Relaxed structures: RhF3

The amount of O in RhF3 was varied, by putting it in place of one F atom in cells of 32 and 8 atoms. In each cell the atoms and the lattice relaxed.

O substituting for F in RhF3 (R-3c), 4.17% O, spin-polarized, relaxed in PBE (VASP):
32
Lattice="-0.0087 -5.7906 -4.5823 -4.967 2.8677 -4.5569 5.0104 2.9028 -4.5823" pbc="T T T"
Rh 0.043 2.872 -11.426
F 0.87 -1.5 -10.301
F -1.664 -0.032 -10.286
F 0.888 1.456 -10.3
Rh -2.385 1.39 -9.073
F -3.334 -2.947 -8
F 1.653 -2.932 -8.018
F -0.801 -1.472 -8.006
F 4.217 -1.439 -8.017
F -3.323 -0.016 -7.994
F 1.635 0.055 -8.027
O -0.841 1.37 -8
F 1.743 2.893 -8.016
F -0.815 4.37 -7.984
Rh 2.494 -4.339 -6.868
Rh -0.053 0.043 -6.927
F 0.844 -4.389 -5.732
F -1.705 -2.918 -5.711
F 0.908 -1.335 -5.721
F 3.392 -0.057 -5.703
F -1.645 -0.043 -5.714
F -4.183 1.417 -5.699
F 0.773 1.455 -5.74
F -1.632 2.91 -5.7
F 3.366 2.922 -5.721
Rh -2.486 -1.464 -4.575
Rh 0.016 2.887 -4.574
Rh 5.008 2.902 -4.58
F -0.847 -1.488 -3.425
F 1.748 -0.011 -3.416
F -0.837 1.479 -3.426
Rh -2.483 1.431 -2.28

O substituting for F in RhF3 (R-3c), 16.7% O, spin-polarized, relaxed in PBE (VASP):
8
Lattice="-2.4261 4.3366 0.0457 2.5425 4.4038 0 0.0807 2.8893 -4.5222" pbc="T T T"
Rh -2.273 7.195 -4.42
F -0.683 4.333 -3.37
F 1.731 5.875 -3.391
O -0.732 7.198 -3.357
Rh 0.035 5.862 -2.295
F 0.944 4.457 -1.119
F -1.55 5.736 -1.085
F 0.872 7.273 -1.107
